Tetragonal NbTa3 from first principles

This crystal was modelled from NbW3 (P42/mmc; itself made from W by substitution) by replacing W by Ta.

Structure relaxed by r2SCAN in our DFT code. Relaxed separately: the hybrid HSE06 (our DFT code), PBEsol (our DFT code) and the hybrid HSEsol+SOC (our DFT code).

Computing times, on virtual CPUs of a shared AMD EPYC server
Method | k-points | One run
r2SCAN (our DFT code) | 8×8×8 | 69 s on 1 CPU
PBEsol (our DFT code) | 8×8×8 | 41 s on 1 CPU
r2SCAN+SOC (our DFT code) | 8×8×8 | 79 s on 2 CPUs
HSE06 (our DFT code) | 7×7×7 | 46 s on 8 CPUs
HSEsol+SOC (our DFT code) | 7×7×7 | 2.4 min on 16 CPUs
PBEsol+DMFT (w2dynamics) | 8×6×6 | not given
One run is the wall time to compute the 8-atom cell from scratch, at fixed geometry with those k-points, plus any analysis of its bands, orbitals and charges, which differs between methods. DMFT's k-points and times are for primitive cells, which can have fewer atoms, and one run covers its bands and all the iterations of its loop.

HSE06 tends to make a metal's bands too wide and its moments too large, so a GGA is often nearer to measurement. HSEsol+SOC tends to make a metal's bands too wide and its moments too large, so a GGA is often nearer to measurement. HSEsol is HSE06's screened hybrid on PBEsol in place of PBE. The density of states is a broadened average over interpolated bands, and can be 20% or more from the value at the Fermi level itself.

Formation energy (eV/atom): r2SCAN gives 0.031, HSE06 gives −0.005, PBEsol gives 0.055
Volume per atom (Å³): r2SCAN gives 18.50, HSE06 gives 18.50, PBEsol gives 18.08, HSEsol+SOC gives 18.10
Bulk modulus (GPa): HSE06 gives 203, PBEsol gives 198
Density of states at E_F (states/eV per atom): r2SCAN gives 0.91, HSE06 gives 0.56, PBEsol gives 1.07, HSEsol+SOC gives 0.61
Shear modulus (GPa): HSE06 gives 65, PBEsol gives 54
Debye temperature from elasticity (K): HSE06 gives 269, PBEsol gives 246
Highest phonon at Γ (cm⁻¹): PBEsol gives 251

It has no band gap in r2SCAN, and the states at the Fermi level are mainly Ta d and Nb d. It has none in HSE06 or HSEsol+SOC either. Dynamical mean-field theory (PBEsol+DMFT in w2dynamics; U = 3 eV and J = 0.48 eV on Nb d) describes the paramagnet at 600 K. Such results depend on U and J. The paramagnet is a Fermi liquid. It has a mass enhancement of 1.0 and no large unscreened d moment.

At 0 K, PBEsol in the program VASP finds no imaginary vibration at the zone centre, though HSE06 finds it unstable, with imaginary vibration at the zone centre (down to 57i cm⁻¹). In r2SCAN it is unstable against its elements.

data_NbTa3
_symmetry_space_group_name_H-M 'P42/mmc'
_symmetry_Int_Tables_number 131
_cell_length_a 5.369
_cell_length_b 5.369
_cell_length_c 5.132
_cell_angle_alpha 90
_cell_angle_beta 90
_cell_angle_gamma 90
loop_
_atom_site_label
_atom_site_fract_x
_atom_site_fract_y
_atom_site_fract_z
Nb1 0 0 0.25
Ta1 0.5 0.2521 0
Ta2 0 0.5 0